Trigonal Ni6CrO8 from first principles

The starting structure is that of Ni6MnO8 (Fm-3m), with Mn replaced by Cr.

VASP relaxed the atoms and the lattice in PBE+U, with PBE PAW potentials (O, Cr_pv, Ni_pv), a 520 eV cutoff, Gaussian smearing of 0.05 eV, U = 3.7 eV on Cr d, U = 6.2 eV on Ni d and 5×5×5 k-points along the computed cell's own vectors. r2SCAN was run once at that geometry, with no U, from the same starting spins. Its potential for Cr has the 3p shell in the core. The spins are collinear and spin–orbit coupling is left out, so no moment has an orbital part. An atom's moment is the part within a sphere round it, so the atoms' moments needn't add up to the cell's. In a test, such moments on V to Ni lay typically 0.2 to 0.4 μB from measured ordered moments. In a test, a search of spin orders like the one below ended with antiparallel spins for three in four known antiferromagnets, and with parallel ones for seven in eight ferromagnets.

Computing times, on virtual CPUs of a shared Intel Xeon server
Method | k-points | Work | Runs | Total CPU time
PBE+U (VASP) | 5×5×5 | 1 cell of 15 atoms, relaxed | 21 | 4.9 h
r2SCAN (VASP) | 5×5×5 | 1 cell of 15 atoms, fixed geometry | 1 | 43 min
A total includes any relaxation, mostly from another method's geometry, and further runs for band edges, spin states, other properties or references, whose cells and meshes can differ.

The relaxed crystal lies within 0.1 Å of the higher symmetry Fm-3m. In a test of crystals so near a higher symmetry, about one in twenty had stopped over 1 meV per atom short of its minimum. The PBE+U formation energy is against the pure elements, each relaxed by the same method but with no U on Cr or Ni. It includes the fitted corrections of Wang et al. (2021) that the Materials Project uses: −0.687 eV for each O, −1.999 eV for each Cr and −2.541 eV for each Ni. In a test on known compounds, such values lay typically 0.05 eV per atom from measured enthalpies, and over 0.18 in one case of ten. It doesn't show whether the crystal is stable against other compounds.

The crystal is trigonal (R-3m). Its 15-atom cell in extended XYZ format, in Å:
15
Lattice="-0.0089 4.2013 4.2013 4.2013 -0.0089 4.2013 4.2013 4.2013 -0.0089" pbc="T T T"
O 4.193 4.193 6.464
O 4.193 6.464 4.193
O 4.201 1.93 4.201
O 1.93 4.201 4.201
O 6.464 4.193 4.193
O 4.201 4.201 1.93
O 2.101 2.101 2.101
O 6.293 6.293 6.293
Cr 0 0 0
Ni 2.101 2.101 -0.004
Ni 2.101 -0.004 2.101
Ni 2.096 4.201 2.096
Ni -0.004 2.101 2.101
Ni 4.201 2.096 2.096
Ni 2.096 2.096 4.201

Spin moments in μB, in the same order of atoms:
PBE+U: −0.02 −0.02 −0.02 −0.02 −0.02 −0.02 0.00 0.00 2.07 1.75 1.75 −1.75 1.75 −1.75 −1.75
r2SCAN: −0.03 −0.03 −0.03 −0.03 −0.03 −0.03 −0.02 −0.02 2.28 1.58 1.58 −1.60 1.58 −1.60 −1.60

Property | Method and value
Net spin moment of the 15-atom cell | PBE+U gives 2.00 μB, r2SCAN gives 2.00 μB
Formation energy | PBE+U gives −1.383 eV/atom
Volume | PBE+U gives 9.92 Å³ per atom

In PBE+U the state given has antiparallel spins that don't cancel, and a gap at the computed k-points. Its spins started with sizes of 4 μB on Cr and 3 μB on Ni. The crystal was first relaxed from a start with parallel spins, and two other patterns of signs were then tried at that geometry. The lower lay 74 meV per atom of Cr or Ni below the first state, so it was relaxed in its turn and is the one given. The first had parallel spins, with a net moment of 14.00 μB for this cell. An order that wasn't tried may lie lower. The relaxation kept the symmetry of the atoms and their starting spins. Any distortions of under 0.02 Å were then averaged out. The crystal started in the space group Fm-3m and ended in R-3m. That change may belong to this one state at 0 K, and need not be seen in a sample.